Relaxed structures: SiSn

Films of SiSn were cut with (001) or (110) faces. Hydrogen caps every broken bond. The in-plane lattice was held at the bulk's, and all atoms relaxed.

SiSn (I213), relaxed in r2SCAN (our DFT code):
{"group": "I2_13", "cell": {"a": 7.328}, "sites": [["Si", "8a", 0.1282, 0.1282, 0.1282], ["Sn", "8a", 0.1694, 0.3306, 0.6694]]}

SiSn (I213), relaxed in LDA (SIESTA):
{"group": "I2_13", "cell": {"a": 7.154}, "sites": [["Si", "8a", 0.1095, 0.1095, 0.1095], ["Sn", "8a", 0.1792, 0.3208, 0.6792]]}

The (001) surface of SiSn (I213), 10.7 Å film, hydrogen-capped, relaxed in r2SCAN (our DFT code):
32
Lattice="7.3285 0 0 0 7.3285 0 0 0 24.3944" pbc="T T F"
H 1.62 1.271 6.193
H 5.708 2.393 6.193
H 0.855 4.18 6.745
H 6.474 6.812 6.745
Sn 2.351 1.355 7.747
Sn 4.977 2.309 7.747
Si 0.763 4.584 8.183
Si 6.565 6.409 8.183
Sn 4.816 4.785 9.007
Sn 2.513 6.207 9.007
Si 6.344 1.047 9.558
Si 0.984 2.618 9.558
Si 4.626 1.009 11.416
Si 2.703 2.655 11.416
Sn 6.09 4.845 11.473
Sn 1.238 6.148 11.473
Sn 1.238 1.18 12.921
Sn 6.09 2.484 12.921
Si 2.703 4.673 12.978
Si 4.626 6.319 12.978
Si 0.984 4.711 14.836
Si 6.344 6.282 14.836
Sn 2.513 1.121 15.388
Sn 4.816 2.543 15.388
Si 6.565 0.919 16.211
Si 0.763 2.745 16.211
Sn 4.977 5.02 16.647
Sn 2.351 5.973 16.647
H 6.474 0.516 17.649
H 0.855 3.148 17.649
H 5.708 4.936 18.201
H 1.62 6.057 18.201

The (001) surface of SiSn (I213), 10.7 Å film, hydrogen-capped, relaxed in PBEsol (our DFT code):
32
Lattice="7.1426 0 0 0 7.1426 0 0 0 24.3944" pbc="T T F"
H 1.479 1.336 6.204
H 5.664 2.236 6.204
H 0.7 3.982 6.75
H 6.443 6.732 6.75
Sn 2.23 1.412 7.758
Sn 4.912 2.159 7.758
Si 0.675 4.384 8.205
Si 6.468 6.33 8.205
Sn 4.73 4.635 8.975
Sn 2.413 6.079 8.975
Si 6.214 0.996 9.682
Si 0.929 2.576 9.682
Si 4.413 0.898 11.354
Si 2.73 2.673 11.354
Sn 5.882 4.762 11.494
Sn 1.26 5.952 11.494
Sn 1.26 1.19 12.9
Sn 5.882 2.381 12.9
Si 2.73 4.47 13.04
Si 4.413 6.244 13.04
Si 0.929 4.567 14.713
Si 6.214 6.147 14.713
Sn 2.413 1.063 15.42
Sn 4.73 2.508 15.42
Si 6.468 0.813 16.189
Si 0.675 2.759 16.189
Sn 4.912 4.984 16.636
Sn 2.23 5.73 16.636
H 6.443 0.411 17.644
H 0.7 3.16 17.644
H 5.664 4.907 18.19
H 1.479 5.807 18.19

The (001) surface of SiSn (I213), 10.7 Å film, hydrogen-capped, relaxed in LDA (SIESTA):
32
Lattice="7.1546 0 0 0 7.1546 0 0 0 24.3944" pbc="T T F"
H 1.481 1.327 6.235
H 5.673 2.251 6.235
H 0.715 3.985 6.744
H 6.439 6.747 6.744
Sn 2.246 1.401 7.788
Sn 4.908 2.177 7.788
Si 0.688 4.404 8.211
Si 6.467 6.328 8.211
Sn 4.733 4.649 8.995
Sn 2.422 6.083 8.995
Si 6.222 0.999 9.677
Si 0.933 2.578 9.677
Si 4.431 0.908 11.361
Si 2.724 2.669 11.361
Sn 5.899 4.768 11.502
Sn 1.255 5.964 11.502
Sn 1.255 1.19 12.893
Sn 5.899 2.387 12.893
Si 2.724 4.486 13.034
Si 4.431 6.246 13.034
Si 0.933 4.576 14.717
Si 6.222 6.156 14.717
Sn 2.422 1.072 15.399
Sn 4.733 2.505 15.399
Si 6.467 0.826 16.183
Si 0.688 2.751 16.183
Sn 4.908 4.978 16.606
Sn 2.246 5.754 16.606
H 6.439 0.408 17.651
H 0.715 3.17 17.651
H 5.673 4.904 18.159
H 1.481 5.828 18.159

The (110) surface of SiSn (I213), 10.1 Å film, hydrogen-capped, relaxed in r2SCAN (our DFT code):
24
Lattice="6.3467 0 0 -2.1156 5.9837 0 0 0 24.2689" pbc="T T F"
H 4.081 3.44 6.245
H 0.259 2.33 6.26
H 2.48 4.724 6.889
Sn 5.194 2.566 7.213
H 0.773 0.037 7.586
Sn 4.142 0.061 7.889
Si -0.39 5.978 8.738
Si -0.534 3.6 9.533
Si 1.58 2.139 9.959
Sn 2.879 5.521 10.52
Si 3.702 3.104 10.886
Sn 0.565 0.955 11.994
Sn 0.712 5.338 12.275
Si 3.808 3.029 13.383
Sn 0.014 3.058 13.749
Si 3.605 0.706 14.31
Si 3.572 5.185 14.736
Si 1.535 0.13 15.531
Sn 0.793 2.429 16.38
H -0.223 5.229 16.683
Sn 2.803 4.257 17.056
H -0.604 2.417 17.38
H 3.999 3.498 18.024
H 2.111 5.508 18.009

The (110) surface of SiSn (I213), 10.1 Å film, hydrogen-capped, relaxed in PBEsol (our DFT code):
24
Lattice="6.1857 0 0 -2.0619 5.8319 0 0 0 24.2689" pbc="T T F"
H 0.298 2.33 6.304
H 3.942 3.487 6.354
H 2.43 4.566 6.81
Sn 5.072 2.555 7.275
H 0.641 0.05 7.643
Sn 3.979 0.05 7.812
Si -0.443 5.813 8.798
Si -0.479 3.503 9.629
Si 1.555 2.056 10.057
Sn 2.868 5.372 10.402
Si 3.666 2.949 10.92
Sn 0.484 0.912 12.121
Sn 0.698 5.135 12.148
Si 3.62 2.981 13.349
Sn -0.015 3.037 13.867
Si 3.482 0.694 14.212
Si 3.462 5.09 14.64
Si 1.505 0.062 15.471
Sn 0.783 2.31 16.457
H -0.167 4.995 16.625
Sn 2.78 4.176 16.994
H -0.629 2.355 17.458
H 4.035 3.421 17.915
H 2.097 5.431 17.965

The (110) surface of SiSn (I213), 10.1 Å film, hydrogen-capped, relaxed in LDA (SIESTA):
24
Lattice="6.1961 0 0 -2.0654 5.8417 0 0 0 24.2689" pbc="T T F"
H 0.188 2.408 6.263
H 3.787 3.508 6.528
H 2.521 4.578 6.861
Sn 5.02 2.566 7.322
H 0.631 0.057 7.623
Sn 3.995 0.046 7.851
Si -0.442 5.828 8.789
Si -0.48 3.52 9.636
Si 1.564 2.077 10.028
Sn 2.86 5.382 10.437
Si 3.668 2.969 10.918
Sn 0.507 0.927 12.082
Sn 0.705 5.168 12.187
Si 3.642 2.988 13.351
Sn -0.009 3.03 13.832
Si 3.502 0.706 14.241
Si 3.478 5.102 14.632
Si 1.512 0.066 15.48
Sn 0.777 2.322 16.418
H -0.157 4.995 16.646
Sn 2.811 4.128 16.947
H -0.655 2.443 17.408
H 4.11 3.279 17.741
H 2.207 5.361 18.006
